Computed properties of IrPtAl2 (P4/mmm)

IrPtAl2 was built from IrCoAl2 (P4/mmm; itself made from IrAl by substitution) by replacing Co by Pt.

PBE: plane-wave DFT (VASP), gave the structure
SevenNet-l3i5: machine-learned potential, relaxed for itself

Computing times, on virtual CPUs of a shared server
Method | k-points | One run
PBE (VASP) | 12×12×6 | 41 s on 1 CPU
r2SCAN (VASP) | 12×12×6 | 3.4 min on 2 CPUs
SevenNet-l3i5 | n/a | under 1 s on 1 CPU
One run is the wall time to compute the 4-atom cell from scratch, at fixed geometry with those k-points, plus any analysis of its bands, orbitals and charges, which differs between methods.

A machine-learned potential finds that this structure, once disturbed, distorts and gains at least 15 meV per atom. The density of states is a broadened average over interpolated bands, and can be 20% or more from the value at the Fermi level itself. The Fermi velocity is from interpolated bands, which at times puts it 10 to 20% too low.

data_IrPtAl2
_symmetry_space_group_name_H-M 'P4/mmm'
_symmetry_Int_Tables_number 123
_cell_length_a 3.133
_cell_length_b 3.133
_cell_length_c 5.802
_cell_angle_alpha 90
_cell_angle_beta 90
_cell_angle_gamma 90
loop_
_atom_site_label
_atom_site_fract_x
_atom_site_fract_y
_atom_site_fract_z
Al1 0 0 0.2534
Pt1 0.5 0.5 0
Ir1 0.5 0.5 0.5

Formation energy (eV/atom): PBE gives −0.912, SevenNet-l3i5 gives −0.961
Volume per atom (Å³): PBE gives 14.24, SevenNet-l3i5 gives 14.25
Density of states at E_F (states/eV per atom): PBE gives 0.42
Highest phonon at Γ (cm⁻¹): PBE gives 383, SevenNet-l3i5 gives 445
Mean Fermi velocity (10⁵ m/s): PBE gives 5.6

It has no band gap in PBE.

At 0 K, PBE finds it unstable against strain, though PBE in the program GPAW finds no imaginary vibration at the zone centre.